In2Al4AsPSb4 (P3m1)

In2Al4AsPSb4 was built from GaAl2PSb2 (P3m1; itself made from AlSb by substitution) by replacing 50% of the P by As in an ordered pattern, then replacing Ga by In.

How was it computed?
The geometry is from PBE (VASP, 520 eV cutoff) under symmetry constraints. Single-point runs followed with the hybrid PBEsol0 (VASP). Values from the machine-learned potential PET-OMAD-S+D3(BJ) follow a separate relaxation.

Computing times, on virtual CPUs of a shared server
Method | k-points | One run
PBE (VASP) | 8×8×1 | not given
r2SCAN (GPAW) | 8×8×1 | 5.2 min on 6 CPUs
PBEsol0 (VASP) | 4×4×1 | not given
PET-OMAD-S+D3(BJ) | n/a | under 1 s on 1 CPU
One run is the wall time to compute the 12-atom cell from scratch, at fixed geometry with those k-points, plus any analysis of its bands, orbitals and charges, which differs between methods.

The formation energy's elemental references include orthorhombic P.

What does the calculation predict?
Method | Band gap (eV) | Formation energy (eV/atom) | Volume per atom (Å³) | Bulk modulus (GPa)
PBE | 0.00 | −0.175 | 29.34 | 49
PBEsol0 | 0.75 | n/a | n/a | n/a
PET-OMAD-S+D3(BJ) | n/a | −0.062 | 27.18 | 56

It has no band gap in PBE.

What is known of its stability?
At 0 K, PET-OMAD-S+D3(BJ) finds no imaginary vibration in a supercell of 48 atoms.

Where are the atoms?
The crystal is trigonal (P3m1). Its primitive cell in extended XYZ format, in Å:
12
Lattice="2.1755 -3.768 0 2.1755 3.768 0 0 0 21.4718" pbc="T T T"
Al 0 0 21.249
Al 2.175 1.256 14.037
Al 0 0 11.027
Al 2.175 -1.256 7.396
As 2.175 -1.256 20.557
P 0 0 13.415
In 2.175 -1.256 17.881
In 2.175 1.256 3.632
Sb 2.175 1.256 16.718
Sb 2.175 -1.256 10.086
Sb 2.175 1.256 6.475
Sb 0 0 2.462